Computed properties of InAlAsCl (R3m)

This crystal was built from InGaAsCl (R3m; itself made from GaSe by substitution) by replacing Ga by Al.

The geometry is from rev-vdW-DF2 (VASP, 450 eV cutoff) under symmetry constraints. Single-point runs followed with the hybrid PBE0@PBE (GPAW) and r2SCAN (VASP).

Computing times, on virtual CPUs of a shared server
Method | k-points | One run
rev-vdW-DF2 (VASP) | 8×8×8 | not given
r2SCAN (VASP) | 8×8×8 | not given
PBE0@PBE (GPAW) | 5×5×5 | 7 min on 2 CPUs
One run is the wall time to compute the 4-atom cell from scratch, at fixed geometry with those k-points, plus any analysis of its bands, orbitals and charges, which differs between methods.

A machine-learned potential finds that this structure, once disturbed, distorts and gains at least 94 meV per atom. The PBE0@PBE k-mesh misses a band edge, which was reached by a step of 0.25 eV along the rev-vdW-DF2 bands.

data_InAlAsCl
_symmetry_space_group_name_H-M 'R3m'
_symmetry_Int_Tables_number 160
_cell_length_a 4.05
_cell_length_b 4.05
_cell_length_c 24.475
_cell_angle_alpha 90
_cell_angle_beta 90
_cell_angle_gamma 120
loop_
_atom_site_label
_atom_site_fract_x
_atom_site_fract_y
_atom_site_fract_z
Cl1 0 0 0.7799
Al1 0 0 0.9304
As1 0 0 0.5739
In1 0 0 0.0497

Band gap (eV): rev-vdW-DF2 gives 1.16, PBE0@PBE gives 2.41, r2SCAN gives 1.39
Formation energy (eV/atom): rev-vdW-DF2 gives −0.449
Volume per atom (Å³): rev-vdW-DF2 gives 28.97
Harmonic-mean electron mass (m_e): rev-vdW-DF2 gives 0.497, r2SCAN gives 0.520
Harmonic-mean hole mass (m_e): rev-vdW-DF2 gives 0.75, r2SCAN gives 0.78

In rev-vdW-DF2 the gap is indirect. Local-orbital optB88-vdW in the program CP2K disagrees on the formation energy, giving −0.575 eV/atom.